Relaxed structures: Pb2HgF6

Films of Pb2HgF6 were cut with (001), (100) or (110) faces. Each has the bulk's composition, and bare surfaces. Indices refer to the conventional cell of the ordered crystal (Immm). On the cubic axes of the simpler crystal in which Hg and Pb aren't told apart, (001) is of the type {110}, (100) is of the type {110} and (110) is of the type {111}. The in-plane lattice was held at the bulk's, and all atoms relaxed.

Pb2HgF6 (Immm), relaxed in PBEsol:
{"group": "Immm", "cell": {"a": 4.115, "b": 5.766, "c": 12.175}, "sites": [["F", "4h", 0, 0.2595, 0.5], ["F", "8l", 0, 0.2432, 0.1584], ["Hg", "2a", 0, 0, 0], ["Pb", "4i", 0, 0, 0.337]]}

Pb2HgF6 (Immm), relaxed in r2SCAN:
{"group": "Immm", "cell": {"a": 4.129, "b": 5.78, "c": 12.22}, "sites": [["F", "4h", 0, 0.2595, 0.5], ["F", "8l", 0, 0.2432, 0.1577], ["Hg", "2a", 0, 0, 0], ["Pb", "4i", 0, 0, 0.3372]]}

The (001) surface of Pb2HgF6 (Immm), 12.2 Å film, relaxed in HSE06:
18
Lattice="5.7972 0 0 0 4.1682 0 0 0 23.0552" pbc="T T F"
Pb 0 0 6.587
F 1.398 2.084 6.683
F 4.399 2.084 6.683
F 1.41 0 8.444
F 4.387 0 8.444
Hg 2.899 2.084 8.401
F 1.494 2.084 10.361
F 4.303 2.084 10.361
Pb 0 0 10.488
Pb 2.899 2.084 12.568
F 1.405 0 12.694
F 4.392 0 12.694
F 1.488 2.084 14.611
F 4.309 2.084 14.611
Hg 0 0 14.654
F 1.5 0 16.372
F 4.297 0 16.372
Pb 2.899 2.084 16.468

The (001) surface of Pb2HgF6 (Immm), 12.2 Å film, relaxed in PBEsol:
18
Lattice="5.7658 0 0 0 4.1147 0 0 0 23.0552" pbc="T T F"
Pb 0 0 6.613
F 1.397 2.057 6.678
F 4.369 2.057 6.678
Hg 2.883 2.057 8.419
F 1.42 0 8.47
F 4.346 0 8.47
F 1.489 2.057 10.386
F 4.277 2.057 10.386
Pb 0 0 10.507
Pb 2.883 2.057 12.548
F 1.394 0 12.669
F 4.372 0 12.669
Hg 0 0 14.636
F 1.463 2.057 14.585
F 4.303 2.057 14.585
F 1.486 0 16.377
F 4.28 0 16.377
Pb 2.883 2.057 16.443

The (001) surface of Pb2HgF6 (Immm), 12.2 Å film, relaxed in r2SCAN:
18
Lattice="5.7792 0 0 0 4.1289 0 0 0 23.0552" pbc="T T F"
Pb 0 0 6.584
F 1.395 2.064 6.687
F 4.384 2.064 6.687
F 1.411 0 8.45
F 4.368 0 8.45
Hg 2.89 2.064 8.417
F 1.491 2.064 10.371
F 4.288 2.064 10.371
Pb 0 0 10.492
Pb 2.89 2.064 12.564
F 1.398 0 12.684
F 4.381 0 12.684
Hg 0 0 14.638
F 1.478 2.064 14.605
F 4.301 2.064 14.605
F 1.495 0 16.369
F 4.284 0 16.369
Pb 2.89 2.064 16.471

The (100) surface of Pb2HgF6 (Immm), 8.2 Å film, relaxed in HSE06:
36
Lattice="12.2588 0 0 0 5.7972 0 0 0 19.1726" pbc="T T F"
Pb 2.064 2.899 6.544
Pb 10.195 2.899 6.544
F 0 1.52 6.611
F 4.34 1.542 6.614
F 7.919 1.542 6.614
F 0 4.277 6.611
F 4.34 4.255 6.614
F 7.919 4.255 6.614
Hg 6.129 2.899 6.831
Hg 0 0 8.346
F 2.098 1.488 8.345
F 10.16 1.488 8.345
F 2.098 4.309 8.345
F 10.16 4.309 8.345
Pb 4.152 0 8.464
Pb 8.107 0 8.464
F 6.129 1.52 8.907
F 6.129 4.277 8.907
F 0 1.378 10.265
F 0 4.419 10.265
Pb 1.978 2.899 10.709
Pb 10.281 2.899 10.709
F 4.031 1.41 10.827
F 8.228 1.41 10.827
Hg 6.129 2.899 10.827
F 4.031 4.387 10.827
F 8.228 4.387 10.827
Hg 0 0 12.341
Pb 4.066 0 12.629
Pb 8.193 0 12.629
F 1.79 1.357 12.559
F 6.129 1.379 12.562
F 10.469 1.357 12.559
F 1.79 4.441 12.559
F 6.129 4.419 12.562
F 10.469 4.441 12.559

The (100) surface of Pb2HgF6 (Immm), 8.2 Å film, relaxed in PBEsol:
36
Lattice="12.1754 0 0 0 5.7658 0 0 0 19.1726" pbc="T T F"
F 0 1.508 6.617
F 4.279 1.543 6.625
F 7.896 1.543 6.625
Pb 2.064 2.883 6.576
Pb 10.112 2.883 6.576
F 4.279 4.223 6.625
F 7.896 4.223 6.625
F 0 4.258 6.617
Hg 6.088 2.883 6.858
Hg 0 0 8.355
F 2.072 1.478 8.4
F 10.103 1.478 8.4
F 2.072 4.288 8.4
F 10.103 4.288 8.4
Pb 4.121 0 8.492
Pb 8.054 0 8.492
F 6.088 1.503 8.895
F 6.088 4.263 8.895
F 0 1.38 10.277
F 0 4.386 10.277
Pb 1.967 2.883 10.68
Pb 10.209 2.883 10.68
F 4.015 1.405 10.773
F 8.16 1.405 10.773
Hg 6.088 2.883 10.818
F 4.015 4.36 10.773
F 8.16 4.36 10.773
Hg 0 0 12.315
F 1.808 1.34 12.548
F 10.367 1.34 12.548
F 1.808 4.426 12.548
F 10.367 4.426 12.548
Pb 4.024 0 12.596
Pb 8.151 0 12.596
F 6.088 1.375 12.556
F 6.088 4.391 12.556

The (100) surface of Pb2HgF6 (Immm), 8.2 Å film, relaxed in r2SCAN:
36
Lattice="12.2209 0 0 0 5.7792 0 0 0 19.1726" pbc="T T F"
Pb 2.064 2.89 6.544
Pb 10.157 2.89 6.544
F 0 1.519 6.608
F 4.307 1.54 6.643
F 7.914 1.54 6.643
F 4.307 4.239 6.643
F 7.914 4.239 6.643
F 0 4.26 6.608
Hg 6.11 2.89 6.87
Hg 0 0 8.343
F 2.073 1.485 8.36
F 10.148 1.485 8.36
F 2.073 4.294 8.36
F 10.148 4.294 8.36
Pb 4.132 0 8.497
Pb 8.089 0 8.497
F 6.11 1.507 8.908
F 6.11 4.272 8.908
F 0 1.382 10.265
F 0 4.397 10.265
Pb 1.979 2.89 10.675
Pb 10.242 2.89 10.675
F 4.037 1.405 10.813
F 8.184 1.405 10.813
Hg 6.11 2.89 10.83
F 4.037 4.374 10.813
F 8.184 4.374 10.813
Hg 0 0 12.302
F 1.803 1.349 12.53
F 10.417 1.349 12.53
F 1.803 4.43 12.53
F 10.417 4.43 12.53
Pb 4.047 0 12.629
Pb 8.174 0 12.629
F 6.11 1.37 12.564
F 6.11 4.409 12.564

The (110) surface of Pb2HgF6 (Immm), 10.0 Å film, relaxed in HSE06:
27
Lattice="7.0933 0.0032 0 -3.5025 6.1682 0 0 0 21.4372" pbc="T T F"
F 0.063 0.109 6.404
F 3.297 2.221 6.757
F 0.302 3.964 6.757
Pb 4.812 0.031 7.326
Hg 1.156 1.986 7.29
Pb -2.35 4.199 7.326
F 2.199 0.054 8.192
F -1.04 1.939 8.192
F 2.666 4.582 8.365
F 4.585 0.092 9.748
F -2.186 4.032 9.748
F 1.406 2.416 9.9
Pb 2.371 0.066 10.719
Pb -1.115 2.093 10.719
Hg 2.424 4.165 10.719
F 3.441 5.914 11.537
F 3.764 2.071 11.689
F -0.06 4.296 11.689
F 2.181 3.748 13.072
F 2.296 0.221 13.245
F -0.943 2.105 13.245
Hg 0.101 0.173 14.147
Pb 3.538 2.131 14.111
Pb 0.104 4.129 14.111
F 4.545 4.367 14.68
F 1.55 6.109 14.68
F 1.193 2.05 15.033

The (110) surface of Pb2HgF6 (Immm), 10.0 Å film, relaxed in PBEsol:
27
Lattice="7.043 -0.0003 0 -3.4807 6.1228 0 0 0 21.4372" pbc="T T F"
F 0.068 0.116 6.613
F 3.312 2.121 6.758
F 0.207 3.927 6.758
Pb 4.734 0.002 7.389
Hg 1.172 2.013 7.423
Pb -2.338 4.116 7.389
F 2.304 0.023 8.221
F -1.119 2.014 8.221
F 2.493 4.284 8.401
F 4.676 0.035 9.802
F -2.28 4.083 9.802
F 1.294 2.224 9.901
Pb 2.349 0.067 10.719
Pb -1.102 2.075 10.719
Hg 2.404 4.132 10.719
F 3.515 6.041 11.536
F 3.613 2.106 11.635
F 0.046 4.182 11.635
F 2.316 3.98 13.037
F 2.365 0.127 13.216
F -1.058 2.119 13.216
Hg 0.075 0.128 14.014
Pb 3.555 2.14 14.049
Pb 0.103 4.148 14.049
F 4.978 0.021 14.68
F -2.442 4.338 14.68
F 1.179 2.026 14.824

The (110) surface of Pb2HgF6 (Immm), 10.0 Å film, relaxed in r2SCAN:
27
Lattice="7.0675 -0.0034 0 -3.4955 6.1425 0 0 0 21.4372" pbc="T T F"
F 0.075 0.129 6.624
F 3.316 2.129 6.777
F 0.212 3.934 6.777
Pb 4.75 -0.001 7.375
Hg 1.175 2.019 7.434
Pb -2.348 4.129 7.375
F 2.315 0.012 8.223
F -1.134 2.019 8.223
F 2.506 4.306 8.395
F 4.689 0.029 9.791
F -2.292 4.09 9.791
F 1.303 2.239 9.901
Pb 2.363 0.062 10.719
Pb -1.113 2.085 10.719
Hg 2.411 4.143 10.719
F 3.519 6.047 11.537
F 3.628 2.116 11.646
F 0.046 4.2 11.646
F 2.316 3.98 13.042
F 2.383 0.129 13.215
F -1.065 2.136 13.215
Hg 0.075 0.129 14.003
Pb 3.567 2.145 14.062
Pb 0.103 4.161 14.062
F 5.001 0.015 14.661
F -2.458 4.356 14.661
F 1.174 2.018 14.813
